Crystal record: SrHfS3 (P63/mmc)

SrHfS3 was modelled from SrTiS3 (P63/mmc) by replacing Ti by Hf.

We optimised the atoms and lattice with plane-wave PBEsol in our DFT code, keeping the symmetry. For comparison we relaxed it with the machine-learned potential PET-OMat-S.

Computing times, on virtual CPUs of a shared Intel Xeon (Granite Rapids) server
Method | k-points | One run
PBEsol (our DFT code) | 6×6×6 | 19 s on 1 CPU
r2SCAN (VASP) | 6×6×6 | not given
PET-OMat-S | n/a | under 1 s on 1 CPU
One run is the wall time to compute the 10-atom cell from scratch, at fixed geometry with those k-points, plus any analysis of its bands, orbitals and charges, which differs between methods.

A machine-learned potential finds that this structure, once disturbed, distorts and gains at least 84 meV per atom. The formation energy's elemental references include the S8 molecule.

Formation energy (eV/atom): PBEsol gives −1.718, PET-OMat-S gives −1.665
Volume per atom (Å³): PBEsol gives 23.14, PET-OMat-S gives 24.42
Highest TO phonon at Γ (cm⁻¹): PBEsol gives 383, PET-OMat-S gives 369

It has no band gap in PBEsol.

A sample of this composition has been made, with a cell that fits Pnma (Reddy et al., 2026).

At 0 K, PBEsol finds it unstable against strain.

The crystal is hexagonal (P63/mmc). Its primitive cell in POSCAR format:
SrHfS3
1.0
6.6378 0 0
-3.3189 5.7485 0
0 0 6.0653
S Hf Sr
6 2 2
Direct
0.8257 0.6514 0.75
0.3486 0.1743 0.75
0.8257 0.1743 0.75
0.1743 0.3486 0.25
0.6514 0.8257 0.25
0.1743 0.8257 0.25
0 0 0
0 0 0.5
0.6667 0.3333 0.25
0.3333 0.6667 0.75